Trigonal CaCdAsCl from first principles

CaCdAsCl was derived from CaZnAsCl (R-3m) by replacing Zn by Cd.

How was it computed?
Our DFT code relaxed the cell in r2SCAN+D3(BJ), with our DFT code's soft PAW datasets, plane waves to 500 eV, Gaussian smearing of 0.02 eV. A copy was also relaxed with the hybrid HSE06+D3(BJ) (our DFT code) and rVV10 (our DFT code).

Computing times, on virtual CPUs of a shared AMD EPYC server
Method | k-points | One run
r2SCAN+D3(BJ) (our DFT code) | 6×6×6 | 39 s on 1 CPU
r2SCAN+D3(BJ) (VASP) | 6×6×6 | not given
rVV10 (our DFT code) | 6×6×6 | 32 s on 1 CPU
SCAN+rVV10 (VASP) | 6×6×6 | not given
r2SCAN (VASP) | 6×6×6 | not given
B3LYP (our DFT code) | 4×4×4 | 41 s on 2 CPUs
HSE06+D3(BJ) (our DFT code) | 4×4×4 | 93 s on 2 CPUs
One run is the wall time to compute the 8-atom cell from scratch, at fixed geometry with those k-points, plus any analysis of its bands, orbitals and charges, which differs between methods. Semilocal runs correct the energies, forces and stresses of HSE06+D3(BJ) (our DFT code) for a coarse k-mesh, and a single run's time leaves them out.

HSE06+D3(BJ) (our DFT code): In tests on layered crystals, this functional made a layer's own lattice about 1% too small, and put the layers about 3% too close. The HSE06+D3(BJ) k-mesh is coarse, which can put its gap about 0.05 eV off.

Where are the atoms?
The crystal is trigonal, R-3m (No. 166, hexagonal axes), with a = 4.355 Å, c = 35.850 Å. Its sites are Cl 6c (0, 0, 0.1992); Ca 6c (0, 0, 0.1011); Cd 6c (0, 0, 0.3069); As 6c (0, 0, 0.3861). Ca has 3 As at 3.05 and 4 Cl at 2.78 to 3.52 Å.

What does the calculation predict?
Band gap (eV): r2SCAN+D3(BJ) gives 1.54, HSE06+D3(BJ) gives 1.93, rVV10 gives 0.86
Formation energy (eV/atom): r2SCAN+D3(BJ) gives −1.497, HSE06+D3(BJ) gives −1.436, rVV10 gives −1.330
Volume per atom (Å³): r2SCAN+D3(BJ) gives 24.54, HSE06+D3(BJ) gives 23.79, rVV10 gives 25.24
Bulk modulus (GPa): rVV10 gives 41
Harmonic-mean electron mass (m_e): r2SCAN+D3(BJ) gives 0.185, HSE06+D3(BJ) gives 0.187, rVV10 gives 0.136
Harmonic-mean hole mass (m_e): r2SCAN+D3(BJ) gives 0.35, HSE06+D3(BJ) gives 0.34, rVV10 gives 0.29

In r2SCAN+D3(BJ) the gap is nearly direct; the valence edge is mainly As p.

What is known of its stability?
At 0 K, r2SCAN+D3(BJ) finds no imaginary vibration at the zone centre.